Relaxed structures: Ag3In

The amount of Ga in Ag3In was varied, by putting it in place of one In atom in cells of 32 and 20 atoms. In each cell the atoms and the lattice relaxed.

Ag3In (I4/mmm), relaxed in HSE06:
{"group": "I4/mmm", "cell": {"a": 4.233, "c": 8.343}, "sites": [["Ag", "2a", 0, 0, 0], ["Ag", "4d", 0, 0.5, 0.25], ["In", "2b", 0, 0, 0.5]]}

Ag3In (I4/mmm), relaxed in HSEsol:
{"group": "I4/mmm", "cell": {"a": 4.169, "c": 8.201}, "sites": [["Ag", "2a", 0, 0, 0], ["Ag", "4d", 0, 0.5, 0.25], ["In", "2b", 0, 0, 0.5]]}

Ga substituting for In in Ag3In (I4/mmm), 12.5% Ga, relaxed in r2SCAN (doubtful: the k-mesh, or the interpolation on it, may be too coarse):
{"group": "I4/mmm", "cell": {"a": 8.29, "c": 16.937}, "sites": [["Ag", "4d", 0, 0.5, 0.25], ["Ag", "4e", 0, 0, 0.249], ["Ag", "8h", 0.2454, 0.2454, 0.5], ["Ag", "16n", 0, 0.2466, 0.3761], ["Ag", "16n", 0, 0.2509, 0.1243], ["Ga", "2b", 0, 0, 0.5], ["In", "2a", 0, 0, 0], ["In", "4c", 0, 0.5, 0], ["In", "8f", 0.25, 0.25, 0.25]]}

Ga substituting for In in Ag3In (I4/mmm), 12.5% Ga, relaxed in PBEsol (doubtful: the k-mesh, or the interpolation on it, may be too coarse):
{"group": "I4/mmm", "cell": {"a": 8.185, "c": 16.795}, "sites": [["Ag", "4d", 0, 0.5, 0.25], ["Ag", "4e", 0, 0, 0.251], ["Ag", "8h", 0.2454, 0.2454, 0], ["Ag", "16n", 0, 0.2469, 0.1239], ["Ag", "16n", 0, 0.2508, 0.3757], ["Ga", "2a", 0, 0, 0], ["In", "2b", 0, 0, 0.5], ["In", "4c", 0, 0.5, 0], ["In", "8f", 0.25, 0.25, 0.25]]}

Ga substituting for In in Ag3In (I4/mmm), 12.5% Ga, relaxed in HSE06 (doubtful: the k-mesh, or the interpolation on it, may be too coarse):
{"group": "I4/mmm", "cell": {"a": 8.353, "c": 17.001}, "sites": [["Ag", "4d", 0, 0.5, 0.25], ["Ag", "4e", 0, 0, 0.2509], ["Ag", "8h", 0.2458, 0.2458, 0], ["Ag", "16n", 0, 0.2468, 0.1239], ["Ag", "16n", 0, 0.2509, 0.3756], ["Ga", "2a", 0, 0, 0], ["In", "2b", 0, 0, 0.5], ["In", "4c", 0, 0.5, 0], ["In", "8f", 0.25, 0.25, 0.25]]}

Ga substituting for In in Ag3In (I4/mmm), 20% Ga, relaxed in r2SCAN (doubtful: the k-mesh, or the interpolation on it, may be too coarse):
{"group": "I4/m", "cell": {"a": 9.205, "c": 8.537}, "sites": [["Ag", "2a", 0, 0, 0], ["Ag", "4d", 0, 0.5, 0.25], ["Ag", "8h", 0.0982, 0.2931, 0.5], ["Ag", "16i", 0.0997, 0.8015, 0.252], ["Ga", "2b", 0, 0, 0.5], ["In", "8h", 0.0973, 0.3, 0]]}

Ga substituting for In in Ag3In (I4/mmm), 20% Ga, relaxed in PBEsol (doubtful: the k-mesh, or the interpolation on it, may be too coarse):
{"group": "I4/m", "cell": {"a": 9.1, "c": 8.445}, "sites": [["Ag", "2a", 0, 0, 0], ["Ag", "4d", 0, 0.5, 0.25], ["Ag", "8h", 0.0982, 0.7069, 0.5], ["Ag", "16i", 0.0996, 0.1986, 0.2517], ["Ga", "2b", 0, 0, 0.5], ["In", "8h", 0.0974, 0.6999, 0]]}

Ga substituting for In in Ag3In (I4/mmm), 20% Ga, relaxed in HSE06 (doubtful: the k-mesh, or the interpolation on it, may be too coarse):
{"group": "I4/m", "cell": {"a": 9.254, "c": 8.609}, "sites": [["Ag", "2a", 0, 0, 0], ["Ag", "4d", 0, 0.5, 0.25], ["Ag", "8h", 0.098, 0.7068, 0.5], ["Ag", "16i", 0.0997, 0.1988, 0.2515], ["Ga", "2b", 0, 0, 0.5], ["In", "8h", 0.0976, 0.7, 0]]}

Ga substituting for In in Ag3In (I4/mmm), 20% Ga, relaxed in HSEsol (doubtful: the k-mesh, or the interpolation on it, may be too coarse):
{"group": "I4/m", "cell": {"a": 9.11, "c": 8.473}, "sites": [["Ag", "2a", 0, 0, 0], ["Ag", "4d", 0, 0.5, 0.25], ["Ag", "8h", 0.098, 0.2931, 0.5], ["Ag", "16i", 0.0997, 0.8012, 0.2516], ["Ga", "2b", 0, 0, 0.5], ["In", "8h", 0.0974, 0.3, 0]]}
